Relaxed structures: In3Ga4AlAs8

One point defect at a time was put into In3Ga4AlAs8: Al-on-In antisite (site 1 of 3); Al-on-In antisite (site 3 of 3); H interstitial. The perfect cell has 32 atoms. Its lattice was held, and the atoms relaxed.

In3Ga4AlAs8 (Amm2), relaxed in r2SCAN:
{"group": "Amm2", "cell": {"a": 8.242, "b": 8.235, "c": 11.699}, "sites": [["Al", "2b", 0.5, 0, 0.7496], ["As", "4c", 0.2504, 0, 0.1149], ["As", "4c", 0.2628, 0, 0.6203], ["As", "4d", 0, 0.2487, 0.3872], ["As", "4e", 0.5, 0.2387, 0.8778], ["Ga", "8f", 0.2538, 0.2499, 0.4999], ["In", "2a", 0, 0, 0.2501], ["In", "2a", 0, 0, 0.7497], ["In", "2b", 0.5, 0, 0.2505]]}

A neutral Al-on-In antisite (site 1 of 3) in In3Ga4AlAs8 (Amm2), 32-atom cell, relaxed in r2SCAN:
32
Lattice="0 -8.2349 0 8.2422 0 0 0 0 11.6988" pbc="T T T"
Ga 2.075 -6.193 0.028
Ga 6.167 -6.193 0.028
Ga 2.075 -2.042 0.028
Ga 6.167 -2.042 0.028
As 2.164 -4.117 1.409
As 6.078 -4.117 1.409
As 1.968 0 1.436
As 6.274 0 1.436
In 0 -4.117 2.924
Al 4.121 -4.117 2.918
Al 0 0 2.931
In 4.121 0 2.924
As 0 -6.279 4.441
As 4.121 -6.084 4.415
As 4.121 -2.151 4.415
As 0 -1.956 4.441
Ga 2.077 -6.191 5.821
Ga 6.165 -6.191 5.821
Ga 2.077 -2.044 5.821
Ga 6.165 -2.044 5.821
As 2.052 -4.117 7.169
As 6.19 -4.117 7.169
As 2.166 0 7.252
As 6.076 0 7.252
In 0 -4.117 8.773
In 4.121 -4.117 8.781
In 0 0 8.767
Al 4.121 0 8.774
As 4.121 -6.282 10.297
As 4.121 -1.953 10.297
As 0 -6.168 10.38
As 0 -2.067 10.38

A neutral Al-on-In antisite (site 1 of 3) in In3Ga4AlAs8 (Amm2), 32-atom cell, relaxed in PBEsol:
32
Lattice="0 -8.2181 0 8.2259 0 0 0 0 11.6653" pbc="T T T"
Ga 2.071 -6.179 0.027
Ga 6.154 -6.179 0.027
Ga 2.071 -2.039 0.027
Ga 6.154 -2.039 0.027
As 2.156 -4.109 1.404
As 6.07 -4.109 1.404
As 1.967 0 1.428
As 6.259 0 1.428
In 0 -4.109 2.916
Al 4.113 -4.109 2.91
Al 0 0 2.922
In 4.113 0 2.916
As 0 -6.263 4.429
As 4.113 -6.074 4.405
As 4.113 -2.144 4.405
As 0 -1.955 4.429
Ga 2.072 -6.179 5.805
Ga 6.154 -6.179 5.805
Ga 2.072 -2.04 5.805
Ga 6.154 -2.04 5.805
As 2.049 -4.109 7.151
As 6.177 -4.109 7.151
As 2.158 0 7.231
As 6.068 0 7.231
In 0 -4.109 8.748
In 0 0 8.741
Al 4.113 0 8.749
In 4.113 -4.109 8.756
As 4.113 -6.265 10.268
As 0 -6.156 10.348
As 0 -2.062 10.348
As 4.113 -1.953 10.268

A neutral Al-on-In antisite (site 3 of 3) in In3Ga4AlAs8 (Amm2), 32-atom cell, relaxed in r2SCAN:
32
Lattice="0 -8.2349 0 8.2422 0 0 0 0 11.6988" pbc="T T T"
As 2.064 0 1.344
As 6.178 0 1.344
As 2.153 -4.117 1.38
As 6.089 -4.117 1.38
In 0 -4.117 2.917
Al 4.121 -4.117 2.916
In 0 0 2.926
In 4.121 0 2.937
As 4.121 -6.092 4.444
As 4.121 -2.143 4.444
As 0 -6.187 4.53
As 0 -2.048 4.53
Ga 2.076 -6.191 5.875
Ga 6.166 -6.191 5.875
Ga 2.076 -2.044 5.875
Ga 6.166 -2.044 5.875
As 2.06 -4.117 7.197
As 6.182 -4.117 7.197
As 2.073 0 7.342
As 6.169 0 7.342
In 0 -4.117 8.784
In 4.121 -4.117 8.777
Al 0 0 8.779
Al 4.121 0 8.772
As 0 -6.26 10.291
As 4.121 -6.27 10.266
As 0 -1.975 10.291
As 4.121 -1.965 10.266
Ga 2.077 -6.192 11.671
Ga 6.165 -6.192 11.671
Ga 2.077 -2.043 11.671
Ga 6.165 -2.043 11.671

A neutral Al-on-In antisite (site 3 of 3) in In3Ga4AlAs8 (Amm2), 32-atom cell, relaxed in PBEsol:
32
Lattice="0 -8.2181 0 8.2259 0 0 0 0 11.6653" pbc="T T T"
As 2.06 0 1.341
As 6.166 0 1.341
As 2.146 -4.109 1.376
As 6.08 -4.109 1.376
In 0 -4.109 2.907
Al 4.113 -4.109 2.908
In 0 0 2.919
In 4.113 0 2.929
As 4.113 -6.082 4.433
As 4.113 -2.137 4.433
As 0 -6.172 4.515
As 0 -2.046 4.515
Ga 2.072 -6.18 5.857
Ga 6.154 -6.18 5.857
Ga 2.072 -2.038 5.857
Ga 6.154 -2.038 5.857
As 2.056 -4.109 7.177
As 6.17 -4.109 7.177
As 2.067 0 7.317
As 6.158 0 7.317
Al 4.113 0 8.745
In 0 -4.109 8.758
In 4.113 -4.109 8.754
Al 0 0 8.751
As 4.113 -6.255 10.24
As 4.113 -1.963 10.24
As 0 -6.245 10.262
As 0 -1.973 10.262
Ga 2.071 -6.177 11.639
Ga 6.154 -6.177 11.639
Ga 2.071 -2.041 11.639
Ga 6.154 -2.041 11.639

A neutral H interstitial in In3Ga4AlAs8 (Amm2), 32-atom cell, relaxed in r2SCAN:
33
Lattice="0 -8.2349 0 8.2422 0 0 0 0 11.6988" pbc="T T T"
Ga 2.105 -2.064 0.023
Ga 6.173 -2.065 0.046
Ga 6.17 -6.186 0.058
As 2.044 -8.207 1.312
As 2.143 -4.156 1.375
As 6.205 -0.016 1.404
As 6.092 -4.119 1.456
In 4.084 -8.16 2.885
Al 4.073 -4.193 2.869
In 0.042 -8.22 2.966
In 0.029 -4.135 2.953
As 3.762 -2.159 4.195
As 4.155 -6.08 4.461
As 0.164 -2.051 4.54
As 0.051 -6.185 4.574
H 5.286 -2.083 4.854
Ga 2.137 -6.179 5.895
Ga 6.207 -6.162 5.876
Ga 2.131 -2.068 5.974
Ga 6.509 -2.012 6.039
As 6.216 -4.114 7.239
As 2.216 -8.227 7.317
As 6.134 -8.189 7.327
As 2.108 -4.139 7.267
In 0.048 -8.227 8.831
In 0.024 -4.127 8.823
In 4.173 -4.111 8.841
Al 4.172 -0.003 8.823
As 4.158 -6.273 10.306
As 4.151 -1.962 10.318
As 8.236 -6.165 10.407
As 0.013 -2.074 10.412
Ga 2.088 -6.175 11.662

A neutral H interstitial in In3Ga4AlAs8 (Amm2), 32-atom cell, relaxed in PBEsol:
33
Lattice="0 -8.2181 0 8.2259 0 0 0 0 11.6653" pbc="T T T"
Ga 2.1 -2.06 0.025
Ga 6.164 -2.063 0.05
Ga 6.161 -6.172 0.068
As 2.03 -8.186 1.303
As 2.133 -4.149 1.366
As 6.192 -0.018 1.407
As 6.085 -4.109 1.458
In 4.067 -8.137 2.871
Al 4.061 -4.188 2.861
In 0.033 -4.129 2.946
In 0.042 -8.203 2.961
As 3.749 -2.147 4.183
As 4.146 -6.07 4.453
As 0.196 -2.05 4.522
As 0.052 -6.171 4.563
H 5.309 -2.086 4.78
Ga 2.133 -6.168 5.88
Ga 6.194 -6.151 5.861
Ga 2.145 -2.061 5.986
Ga 6.509 -2.008 6.009
As 6.189 -4.102 7.212
As 2.203 -8.202 7.309
As 6.115 -8.177 7.298
As 2.099 -4.138 7.258
In 0.034 -8.213 8.805
In 0.008 -4.115 8.793
In 4.161 -4.103 8.825
Al 4.163 -0.004 8.804
As 4.156 -6.258 10.284
As 4.144 -1.96 10.297
As 8.211 -6.152 10.371
As 0.012 -2.07 10.383
Ga 2.081 -6.159 11.618
